Relaxed structures: Sr2CdO3

Biaxial strain was applied to Sr2CdO3 in the (001) plane. Positive strain is tensile. Indices refer to the conventional cell of the ordered crystal (Imm2). On the cubic axes of the simpler crystal in which Sr and Cd aren't told apart, (001) is of the type {110}. The atoms and the rest of the lattice relaxed, so that the only stress is the imposed one.

Sr2CdO3 (Imm2), relaxed in OFR2 (VASP):
{"group": "Imm2", "cell": {"a": 3.565, "b": 14.793, "c": 3.565}, "sites": [["Cd", "2a", 0, 0, 0.0011], ["O", "2b", 0, 0.5, 0.0035], ["O", "4d", 0, 0.1608, 0.0022], ["Sr", "4d", 0, 0.3389, 0.002]]}

Sr2CdO3 (Imm2), relaxed in HSE06 (our DFT code):
{"group": "Imm2", "cell": {"a": 3.575, "b": 14.809, "c": 3.575}, "sites": [["Cd", "2a", 0, 0, 0.9985], ["O", "2b", 0, 0.5, 0.9969], ["O", "4d", 0, 0.159, 0.9978], ["Sr", "4d", 0, 0.3395, 0.9979]]}

Sr2CdO3 (Imm2), relaxed in AM05 (SIESTA):
{"group": "Imm2", "cell": {"a": 3.571, "b": 14.836, "c": 3.571}, "sites": [["Cd", "2a", 0, 0, 0.002], ["O", "2b", 0, 0.5, 0.0025], ["O", "4d", 0, 0.1604, 0.0022], ["Sr", "4d", 0, 0.3393, 0.0021]]}

Sr2CdO3 (Imm2), +0.8% biaxial strain in the (001) plane, relaxed in PBEsol (our DFT code):
{"group": "Imm2", "cell": {"a": 3.584, "b": 14.844, "c": 3.535}, "sites": [["Cd", "2a", 0, 0, 0.9991], ["O", "2b", 0, 0.5, 0.996], ["O", "4d", 0, 0.1599, 0.9978], ["Sr", "4d", 0, 0.3397, 0.998]]}

Sr2CdO3 (Imm2), +0.8% biaxial strain in the (001) plane, relaxed in HSE06 (our DFT code):
{"group": "Imm2", "cell": {"a": 3.609, "b": 14.912, "c": 3.555}, "sites": [["Cd", "2a", 0, 0, 0], ["O", "2b", 0, 0.5, 0.9951], ["O", "4d", 0, 0.1586, 0.9978], ["Sr", "4d", 0, 0.34, 0.9981]]}

Sr2CdO3 (Imm2), +1.6% biaxial strain in the (001) plane, relaxed in PBEsol (our DFT code):
{"group": "Imm2", "cell": {"a": 3.613, "b": 14.962, "c": 3.515}, "sites": [["Cd", "2a", 0, 0, 0.9993], ["O", "2b", 0, 0.5, 0.9958], ["O", "4d", 0, 0.1596, 0.9978], ["Sr", "4d", 0, 0.3402, 0.9981]]}

Sr2CdO3 (Imm2), +2.4% biaxial strain in the (001) plane, relaxed in PBEsol (our DFT code):
{"group": "Imm2", "cell": {"a": 3.641, "b": 15.08, "c": 3.496}, "sites": [["Cd", "2a", 0, 0, 0], ["O", "2b", 0, 0.5, 0.995], ["O", "4d", 0, 0.1591, 0.9978], ["Sr", "4d", 0, 0.3408, 0.9981]]}

Sr2CdO3 (Imm2), +2.4% biaxial strain in the (001) plane, relaxed in r2SCAN (our DFT code):
{"group": "Imm2", "cell": {"a": 3.662, "b": 15.185, "c": 3.518}, "sites": [["Cd", "2a", 0, 0, 0.9997], ["O", "2b", 0, 0.5, 0.0054], ["O", "4d", 0, 0.1586, 0.0022], ["Sr", "4d", 0, 0.3405, 0.0018]]}

Sr2CdO3 (Imm2), +2.4% biaxial strain in the (001) plane, relaxed in OFR2 (VASP):
{"group": "Imm2", "cell": {"a": 3.65, "b": 15.147, "c": 3.506}, "sites": [["Cd", "2a", 0, 0, 0.0015], ["O", "2b", 0, 0.5, 0.003], ["O", "4d", 0, 0.16, 0.0022], ["Sr", "4d", 0, 0.3402, 0.0021]]}

Sr2CdO3 (Imm2), +2.4% biaxial strain in the (001) plane, relaxed in HSE06 (our DFT code):
{"group": "Imm2", "cell": {"a": 3.666, "b": 15.148, "c": 3.52}, "sites": [["Cd", "2a", 0, 0, 0.9919], ["O", "2b", 0, 0.5, 0.0145], ["O", "4d", 0, 0.1575, 0.0024], ["Sr", "4d", 0, 0.3412, 0.0009]]}

Sr2CdO3 (Imm2), +2.4% biaxial strain in the (001) plane, relaxed in AM05 (SIESTA):
{"group": "Imm2", "cell": {"a": 3.657, "b": 15.192, "c": 3.517}, "sites": [["Cd", "2a", 0, 0, 0.0017], ["O", "2b", 0, 0.5, 0.0028], ["O", "4d", 0, 0.1593, 0.0022], ["Sr", "4d", 0, 0.3407, 0.0021]]}

Sr2CdO3 (Imm2), +2.4% biaxial strain in the (001) plane, other dimensions held, relaxed in PBEsol (our DFT code) (doubtful: the cells may differ in a second way, such as a distortion that only some of them made, so their differences needn't come from the stated change):
{"group": "Imm2", "cell": {"a": 3.641, "b": 15.08, "c": 3.556}, "sites": [["Cd", "2a", 0, 0, 0.0264], ["O", "2b", 0, 0.5, 0.9609], ["O", "4d", 0, 0.1589, 0.9976], ["Sr", "4d", 0, 0.341, 0.0022]]}

Sr2CdO3 (Imm2), +2.4% biaxial strain in the (001) plane, other dimensions held, relaxed in r2SCAN (our DFT code) (doubtful: the cells may differ in a second way, such as a distortion that only some of them made, so their differences needn't come from the stated change):
{"group": "Imm2", "cell": {"a": 3.662, "b": 15.185, "c": 3.576}, "sites": [["Cd", "2a", 0, 0, 0.9729], ["O", "2b", 0, 0.5, 0.04], ["O", "4d", 0, 0.1584, 0.0022], ["Sr", "4d", 0, 0.3408, 0.9979]]}

Sr2CdO3 (Imm2), +2.4% biaxial strain in the (001) plane, other dimensions held, relaxed in OFR2 (VASP):
{"group": "Imm2", "cell": {"a": 3.65, "b": 15.147, "c": 3.565}, "sites": [["Cd", "2a", 0, 0, 0.0221], ["O", "2b", 0, 0.5, 0.9665], ["O", "4d", 0, 0.1598, 0.9978], ["Sr", "4d", 0, 0.3404, 0.0013]]}

Sr2CdO3 (Imm2), +2.4% biaxial strain in the (001) plane, other dimensions held, relaxed in HSE06 (our DFT code) (doubtful: the cells may differ in a second way, such as a distortion that only some of them made, so their differences needn't come from the stated change):
{"group": "Imm2", "cell": {"a": 3.666, "b": 15.148, "c": 3.581}, "sites": [["Cd", "2a", 0, 0, 0.959], ["O", "2b", 0, 0.5, 0.0547], ["O", "4d", 0, 0.1578, 0.0031], ["Sr", "4d", 0, 0.3412, 0.9966]]}

Sr2CdO3 (Imm2), +2.4% biaxial strain in the (001) plane, other dimensions held, relaxed in AM05 (SIESTA):
{"group": "Imm2", "cell": {"a": 3.657, "b": 15.192, "c": 3.571}, "sites": [["Cd", "2a", 0, 0, 0.9887], ["O", "2b", 0, 0.5, 0.0197], ["O", "4d", 0, 0.1589, 0.0023], ["Sr", "4d", 0, 0.341, 0.0001]]}
